Computed properties of NaAg2BiS4 (I-42m)

NaAg2BiS4 was built from NaAg2SbS4 (I-42m; itself made from KAg2SbS4 by substitution) by replacing Sb by Bi.

LDA: plane-wave DFT (VASP), gave the structure
SevenNet-l3i5: machine-learned potential, relaxed for itself

Computing times, on virtual CPUs of a shared server
Method | k-points | One run
LDA (VASP) | 6×6×6 | not given
r2SCAN (GPAW) | 6×6×6 | 7.9 min on 2 CPUs
SevenNet-l3i5 | n/a | under 1 s on 1 CPU
One run is the wall time to compute the 8-atom cell from scratch, at fixed geometry with those k-points, plus any analysis of its bands, orbitals and charges, which differs between methods.

The formation energy's elemental references include the S8 molecule.

Property | Method and value
Formation energy (eV/atom) | LDA gives −0.289, SevenNet-l3i5 gives −0.242
Volume per atom (Å³) | LDA gives 24.50, SevenNet-l3i5 gives 26.70

It has no band gap in LDA.

At 0 K, SevenNet-l3i5 finds it unstable against strain.

The crystal is tetragonal (I-42m). Its primitive cell in JSON:
{"lattice_angstrom": [[-3.0645, 3.0645, 5.2179], [3.0645, -3.0645, 5.2179], [3.0645, 3.0645, -5.2179]], "species": ["Na", "S", "S", "S", "S", "Ag", "Ag", "Bi"], "fractional": [[0.0, 0.0, 0.0], [0.4066, 0.4066, 0.5314], [0.5934, 0.1247, 0.0], [0.1247, 0.5934, 0.0], [0.8753, 0.8753, 0.4686], [0.75, 0.25, 0.5], [0.25, 0.75, 0.5], [0.5, 0.5, 0.0]]}

Na has 4 S at 2.73 Å; Ag has 4 S at 2.45 Å; Bi has 4 S at 2.51 Å.